Computed properties of Tl2In3Cl2Br3 (Cm)

This crystal was derived from Tl5Cl2Br3 (C2/m) by replacing 60% of the Tl by In in an ordered pattern.

How was it computed?
We optimised the atoms and lattice with plane-wave r2SCAN in our DFT code, keeping the symmetry. We then ran the hybrid HSE06 (our DFT code) on the result. For comparison we relaxed it with PBEsol (our DFT code).

Computing times, on virtual CPUs of a shared AMD EPYC server
Method | k-points | One run
r2SCAN (our DFT code) | 6×6×6 | 4.2 min on 1 CPU
PBEsol (our DFT code) | 6×6×6 | 2.6 min on 1 CPU
r2SCAN+rVV10 (our DFT code) | 6×6×6 | 92 s on 2 CPUs
HSE06 (our DFT code) | 3×3×3 | 79 s on 2 CPUs
DD-r2SCANH (VASP) | 3×3×3 | not given
One run is the wall time to compute the 10-atom cell from scratch, at fixed geometry with those k-points, plus any analysis of its bands, orbitals and charges, which differs between methods. One run of DD-r2SCANH (VASP) leaves out the run for its permittivity.

Spin-orbit coupling is left out of the properties listed below, though the crystal holds Tl. The formation energy's elemental references include the Br2 molecule.

Where are the atoms?
The crystal is monoclinic (Cm). Its primitive cell in extended XYZ format, in Å:
10
Lattice="0 -4.6545 0 -7.69 2.3273 -0.0528 -2.1617 2.3273 -9.8114" pbc="T T T"
Cl -4.163 0 -8.915
Cl -5.695 0 -0.934
Br -4.946 2.327 -4.951
Br -8.258 0 -6.903
Br -1.533 0 -2.937
In -2.178 2.327 -9.809
In -6.225 2.327 -8.013
In -7.025 0 -3.882
Tl -3.649 -2.327 -1.864
Tl -2.821 0 -5.993

What is known of its stability?
At 0 K, r2SCAN finds a vibration that is very soft or unstable, though PBEsol finds no imaginary vibration at the zone centre.

What does the calculation predict?
Method | Band gap (eV) | Formation energy (eV/atom) | Volume per atom (Å³) | Bulk modulus (GPa)
r2SCAN | 1.82 | −0.945 | 35.07 | n/a
HSE06 | 2.20 | n/a | n/a | n/a
PBEsol | 1.24 | −0.792 | 33.17 | 21

In r2SCAN the valence edge is mainly In s and Br p; the conduction edge is mainly In p and Tl p. BEEF-vdW in the program VASP disagrees on the volume per atom, giving 38.50 Å³.